Relaxed structures: WTaTe4

One point defect at a time was put into WTaTe4: Te vacancy (next to 3 W); W vacancy; O interstitial. The perfect cell has 24 atoms. Its lattice was held, and the atoms relaxed.

A neutral Te vacancy (next to 3 W) in WTaTe4 (P-6m2), 24-atom cell, relaxed in rev-vdW-DF2 (VASP):
{"group": "P3m1", "cell": {"a": 7.209, "c": 13.966}, "sites": [["Ta", "1a", 0, 0, 0.4994], ["Ta", "3d", 0.0155, 0.5077, 0.4996], ["Te", "1a", 0, 0, 0.1433], ["Te", "1b", "1/3", "2/3", 0.3599], ["Te", "1b", "1/3", "2/3", 0.6393], ["Te", "3d", 0.3349, 0.1674, 0.631], ["Te", "3d", 0.3353, 0.1677, 0.3691], ["Te", "3d", 0.5002, 0.0004, 0.8736], ["Te", "3d", 0.5046, 0.0092, 0.1227], ["W", "1b", "1/3", "2/3", 0.0001], ["W", "3d", 0.294, 0.147, 0.9996]]}

A neutral W vacancy in WTaTe4 (P-6m2), 24-atom cell, relaxed in rev-vdW-DF2 (VASP):
{"group": "P-6m2", "cell": {"a": 7.209, "c": 13.966}, "sites": [["Ta", "1f", "2/3", "1/3", 0.5], ["Ta", "3k", 0.1765, 0.353, 0.5], ["Te", "2g", 0, 0, 0.3744], ["Te", "2i", "2/3", "1/3", 0.1374], ["Te", "6n", 0.1662, 0.3325, 0.1219], ["Te", "6n", 0.5008, 0.0016, 0.3641], ["W", "3j", 0.5123, 0.0246, 0]]}

A neutral O interstitial in WTaTe4 (P-6m2), 24-atom cell, relaxed in rev-vdW-DF2 (VASP):
{"group": "Amm2", "cell": {"a": 13.966, "b": 7.209, "c": 12.487}, "sites": [["O", "2b", 0.5, 0, 0.3169], ["Ta", "2b", 0.5, 0, 0.1566], ["Ta", "2b", 0.5, 0, 0.6738], ["Ta", "4e", 0.5, 0.2446, 0.4047], ["Te", "4c", 0.1282, 0, 0.1605], ["Te", "4c", 0.1282, 0, 0.6611], ["Te", "4c", 0.3649, 0, 0.5023], ["Te", "4c", 0.3679, 0, 0.9901], ["Te", "8f", 0.1286, 0.2495, 0.4109], ["Te", "8f", 0.3567, 0.2439, 0.7404], ["W", "2a", 0, 0, 0.4942], ["W", "2a", 0, 0, 0.9937], ["W", "4d", 0, 0.2498, 0.2444]]}
